Relaxed structures: Ti6MoCu

One point defect at a time was put into Ti6MoCu: Cu vacancy; Mo vacancy. The perfect cell has 32 atoms. Its lattice was held, and the atoms relaxed.

A neutral Cu vacancy in Ti6MoCu (I4/mmm), 32-atom cell, relaxed in r2SCAN:
{"group": "C2/m", "cell": {"a": 12.222, "b": 12.222, "c": 7.53, "beta": 113.94}, "sites": [["Cu", "2a", 0, 0, 0], ["Cu", "4e", 0.25, 0.25, 0], ["Mo", "4g", 0, 0.2462, 0], ["Mo", "4i", 0.2448, 0, 0.9946], ["Ti", "4i", 0.1255, 0.5, 0.5178], ["Ti", "4i", 0.1325, 0, 0.5109], ["Ti", "8j", 0.0664, 0.1261, 0.766], ["Ti", "8j", 0.0669, 0.3789, 0.784], ["Ti", "8j", 0.1221, 0.2539, 0.4915], ["Ti", "8j", 0.1774, 0.3778, 0.2241], ["Ti", "8j", 0.1827, 0.1254, 0.2285]]}

A neutral Cu vacancy in Ti6MoCu (I4/mmm), 32-atom cell, relaxed in PBEsol:
{"group": "C2/m", "cell": {"a": 12.098, "b": 12.098, "c": 7.452, "beta": 113.94}, "sites": [["Cu", "2a", 0, 0, 0], ["Cu", "4e", 0.25, 0.25, 0], ["Mo", "4g", 0, 0.246, 0], ["Mo", "4i", 0.2449, 0, 0.9958], ["Ti", "4i", 0.1256, 0.5, 0.5174], ["Ti", "4i", 0.1319, 0, 0.5107], ["Ti", "8j", 0.0658, 0.3795, 0.7827], ["Ti", "8j", 0.0661, 0.1261, 0.7645], ["Ti", "8j", 0.1223, 0.2535, 0.4921], ["Ti", "8j", 0.1773, 0.3786, 0.2254], ["Ti", "8j", 0.1831, 0.1256, 0.2302]]}

A neutral Mo vacancy in Ti6MoCu (I4/mmm), 32-atom cell, relaxed in r2SCAN:
{"group": "C2/m", "cell": {"a": 12.222, "b": 12.222, "c": 7.53, "beta": 113.94}, "sites": [["Cu", "4g", 0, 0.2549, 0], ["Cu", "4i", 0.2447, 0.5, 0.9982], ["Mo", "2b", 0, 0.5, 0], ["Mo", "4e", 0.25, 0.25, 0], ["Ti", "4i", 0.1215, 0, 0.5082], ["Ti", "4i", 0.1277, 0.5, 0.49], ["Ti", "8j", 0.0649, 0.1206, 0.7861], ["Ti", "8j", 0.0682, 0.3738, 0.7662], ["Ti", "8j", 0.1271, 0.2451, 0.5114], ["Ti", "8j", 0.1784, 0.1204, 0.228], ["Ti", "8j", 0.1814, 0.3726, 0.2251]]}

A neutral Mo vacancy in Ti6MoCu (I4/mmm), 32-atom cell, relaxed in PBEsol:
{"group": "C2/m", "cell": {"a": 12.098, "b": 12.098, "c": 7.452, "beta": 113.94}, "sites": [["Cu", "4g", 0, 0.2556, 0], ["Cu", "4i", 0.2439, 0.5, 0.9976], ["Mo", "2b", 0, 0.5, 0], ["Mo", "4e", 0.25, 0.25, 0], ["Ti", "4i", 0.1217, 0, 0.5081], ["Ti", "4i", 0.1276, 0.5, 0.4911], ["Ti", "8j", 0.0649, 0.1206, 0.7844], ["Ti", "8j", 0.0674, 0.3737, 0.7644], ["Ti", "8j", 0.1266, 0.2454, 0.5107], ["Ti", "8j", 0.1781, 0.1205, 0.2282], ["Ti", "8j", 0.1823, 0.373, 0.2282]]}
